Relaxed structures: Ta5Ga3

The outermost plane of Ga on both faces of a (100) film of Ta5Ga3 was replaced by Al, Ge or In. The film has 32 atoms in its cell. They relaxed, at the in-plane lattice that an earlier step gave it.

A (100) film of Ta5Ga3, about 10 Å thick, relaxed in PBEsol:
32
Lattice="10.1601 0 0 0 5.0619 0 0 0 22.5855" pbc="T T F"
Ta 5.793 0 6.786
Ta 4.367 2.531 6.786
Ga 8.405 0 6.989
Ga 1.755 2.531 6.989
Ta 2.948 0 7.871
Ta 7.212 2.531 7.871
Ta 0 1.265 8.69
Ta 0 3.796 8.69
Ga 5.08 1.265 8.959
Ga 5.08 3.796 8.959
Ta 7.366 0 9.518
Ta 2.794 2.531 9.518
Ga 1.711 0 10.367
Ga 8.449 2.531 10.367
Ta 4.289 0 11.143
Ta 5.871 2.531 11.143
Ta 9.369 0 11.443
Ta 0.791 2.531 11.443
Ga 6.791 0 12.219
Ga 3.369 2.531 12.219
Ta 2.286 0 13.067
Ta 7.874 2.531 13.067
Ga 0 1.265 13.626
Ga 0 3.796 13.626
Ta 5.08 1.265 13.896
Ta 5.08 3.796 13.896
Ta 8.028 0 14.714
Ta 2.132 2.531 14.714
Ga 3.325 0 15.597
Ga 6.835 2.531 15.597
Ta 0.713 0 15.8
Ta 9.447 2.531 15.8

A (100) film of Ta5Ga3, about 10 Å thick, with Al for the outermost Ga, relaxed in PBEsol:
32
Lattice="10.1601 0 0 0 5.0619 0 0 0 22.0144" pbc="T T F"
Ta 5.809 0 6.516
Ta 4.351 2.531 6.516
Al 8.468 0 6.621
Al 1.692 2.531 6.621
Ta 2.949 0 7.574
Ta 7.211 2.531 7.574
Ta 0 1.265 8.459
Ta 0 3.796 8.459
Ga 5.08 1.265 8.685
Ga 5.08 3.796 8.685
Ta 7.394 0 9.167
Ta 2.766 2.531 9.167
Ga 1.73 0 10.112
Ga 8.43 2.531 10.112
Ta 4.291 0 10.871
Ta 5.869 2.531 10.871
Ta 9.371 0 11.144
Ta 0.789 2.531 11.144
Ga 6.811 0 11.902
Ga 3.35 2.531 11.902
Ta 2.314 0 12.847
Ta 7.846 2.531 12.847
Ga 0 1.265 13.329
Ga 0 3.796 13.329
Ta 5.08 1.265 13.555
Ta 5.08 3.796 13.555
Ta 8.029 0 14.44
Ta 2.131 2.531 14.44
Al 3.388 0 15.393
Al 6.772 2.531 15.393
Ta 0.729 0 15.499
Ta 9.431 2.531 15.499

A (100) film of Ta5Ga3, about 10 Å thick, with Ge for the outermost Ga, relaxed in PBEsol:
32
Lattice="10.1601 0 0 0 5.0619 0 0 0 22.0144" pbc="T T F"
Ta 5.735 0 6.461
Ta 4.426 2.531 6.461
Ge 8.322 0 6.819
Ge 1.839 2.531 6.819
Ta 2.935 0 7.579
Ta 7.225 2.531 7.579
Ta 0 1.265 8.362
Ta 0 3.796 8.362
Ga 5.08 1.265 8.649
Ga 5.08 3.796 8.649
Ta 7.309 0 9.334
Ta 2.851 2.531 9.334
Ga 1.721 0 10.025
Ga 8.439 2.531 10.025
Ta 4.318 0 10.861
Ta 5.842 2.531 10.861
Ta 9.398 0 11.153
Ta 0.762 2.531 11.153
Ga 6.801 0 11.989
Ga 3.359 2.531 11.989
Ta 2.229 0 12.68
Ta 7.932 2.531 12.68
Ga 0 1.265 13.365
Ga 0 3.796 13.365
Ta 5.08 1.265 13.652
Ta 5.08 3.796 13.652
Ta 8.015 0 14.436
Ta 2.145 2.531 14.436
Ge 3.241 0 15.196
Ge 6.919 2.531 15.196
Ta 0.655 0 15.553
Ta 9.506 2.531 15.553

A (100) film of Ta5Ga3, about 10 Å thick, with In for the outermost Ga, relaxed in PBEsol:
32
Lattice="10.1601 0 0 0 5.0619 0 0 0 22.0144" pbc="T T F"
In 8.628 0 6.301
In 1.532 2.531 6.301
Ta 5.851 0 6.563
Ta 4.309 2.531 6.563
Ta 2.975 0 7.579
Ta 7.185 2.531 7.579
Ta 0 1.265 8.5
Ta 0 3.796 8.5
Ga 5.08 1.265 8.717
Ga 5.08 3.796 8.717
Ta 7.407 0 9.114
Ta 2.753 2.531 9.114
Ga 1.751 0 10.125
Ga 8.409 2.531 10.125
Ta 4.291 0 10.905
Ta 5.869 2.531 10.905
Ta 9.372 0 11.11
Ta 0.789 2.531 11.11
Ga 6.831 0 11.889
Ga 3.329 2.531 11.889
Ta 2.327 0 12.901
Ta 7.833 2.531 12.901
Ga 0 1.265 13.297
Ga 0 3.796 13.297
Ta 5.08 1.265 13.514
Ta 5.08 3.796 13.514
Ta 8.055 0 14.436
Ta 2.105 2.531 14.436
Ta 0.771 0 15.452
Ta 9.389 2.531 15.452
In 3.548 0 15.714
In 6.612 2.531 15.714
